Relaxed structures: LiSrH3

In LiSrH3, every Li atom was replaced by K, Cu, In or Au. Each began in the structure of LiSrH3, and the atoms and the lattice relaxed within its symmetry.

KSrH3 (Pm-3m), unstable to distortion according to a learned potential, relaxed in PBEsol (VASP):
{"group": "Pm-3m", "cell": {"a": 4.561}, "sites": [["H", "3c", 0, 0.5, 0.5], ["K", "1b", 0.5, 0.5, 0.5], ["Sr", "1a", 0, 0, 0]]}

InSrH3 (Pm-3m), unstable to distortion according to a learned potential, relaxed in PBEsol (VASP):
{"group": "Pm-3m", "cell": {"a": 4.189}, "sites": [["H", "3c", 0, 0.5, 0.5], ["In", "1b", 0.5, 0.5, 0.5], ["Sr", "1a", 0, 0, 0]]}

InSrH3 (Pm-3m), held on the lattice of LiSrH3, relaxed in PBEsol (VASP):
{"group": "Pm-3m", "cell": {"a": 3.754}, "sites": [["H", "3c", 0, 0.5, 0.5], ["In", "1b", 0.5, 0.5, 0.5], ["Sr", "1a", 0, 0, 0]]}
